Ag2NiV2F14 (C2/m)

The starting structure is that of Zr2Ag2ZnF14 (C2/m), with Zr replaced by V, and Zn replaced by Ni.

VASP relaxed the atoms and the lattice in PBE+U, with PBE PAW potentials (F, V_pv, Ni_pv, Ag), a 520 eV cutoff, Gaussian smearing of 0.05 eV, U = 3.25 eV on V d, U = 6.2 eV on Ni d and 5×5×3 k-points along the computed cell's own vectors. r2SCAN was run once at that geometry, with no U, from the same starting spins. The spins are collinear and spin–orbit coupling is left out, so no moment has an orbital part. An atom's moment is the part within a sphere round it, so the atoms' moments needn't add up to the cell's. In a test, such moments on V to Ni lay typically 0.2 to 0.4 μB from measured ordered moments. In a test, a search of spin orders like the one below ended with antiparallel spins for three in four known antiferromagnets, and with parallel ones for seven in eight ferromagnets.

Computing times, on virtual CPUs of a shared Intel Xeon server
Method | k-points | Work | Runs | Total CPU time
PBE+U (VASP) | 5×5×3 | 1 cell of 19 atoms, relaxed | 16 | 10 h
r2SCAN (VASP) | 5×5×3 | 1 cell of 19 atoms, fixed geometry | 1 | 2.1 h
A total includes any relaxation, mostly from another method's geometry, and further runs for band edges, spin states, other properties or references, whose cells and meshes can differ.

The PBE+U formation energy is against the pure elements, each relaxed by the same method but with no U on V or Ni. It includes the fitted corrections of Wang et al. (2021) that the Materials Project uses: −0.462 eV for each F, −1.700 eV for each V and −2.541 eV for each Ni. In a test on known compounds, such values lay typically 0.05 eV per atom from measured enthalpies, and over 0.18 in one case of ten. It doesn't show whether the crystal is stable against other compounds.

The crystal is monoclinic, C2/m (No. 12), with a = 8.798 Å, b = 6.474 Å, c = 9.039 Å, β = 90.9°. These and the sites are of the conventional cell, and the computed one has 19 atoms.

Element | Site | Position | Spin moment in PBE+U (μB) | Spin moment in r2SCAN (μB)
F | 2a | 0, 0, 0 | 0.01 | 0.00
F | 8j | 0.0893, 0.2867, 0.1415 | 0.00 | 0.00
F | 4i | 0.3059, 0, 0.1162 | 0.02 | 0.03
F | 4i | 0.0853, 0, 0.7182 | 0.01 | 0.01
F | 8j | 0.1854, 0.1733, 0.3695 | −0.01 | −0.01
F | 2d | 0, 1/2, 1/2 | 0.00 | 0.04
V | 4i | 0.1090, 0, 0.1983 | 1.03 | 0.96
Ni | 2b | 0, 1/2, 0 | 1.85 | 1.76
Ag | 4i | 0.3048, 0, 0.6166 | −0.01 | 0.06

Property | Method and value
Net spin moment of the 19-atom cell | PBE+U gives 4.00 μB, r2SCAN gives 3.99 μB
Formation energy | PBE+U gives −2.369 eV/atom
Volume | PBE+U gives 13.55 Å³ per atom

In PBE+U the state given has parallel spins, and a gap at the computed k-points. Its spins started with sizes of 3 μB on V and 3 μB on Ni. The crystal was first relaxed from a start with parallel spins, and two other patterns of signs were then tried at that geometry. The first state is the one given. The nearest other had antiparallel spins that don't cancel, with a net moment of 2.00 μB for this cell, and lay 1 meV per atom of Ni or V above it. So small a difference leaves the true order open. The relaxation kept the symmetry of the atoms and their starting spins. Any distortions of under 0.02 Å were then averaged out.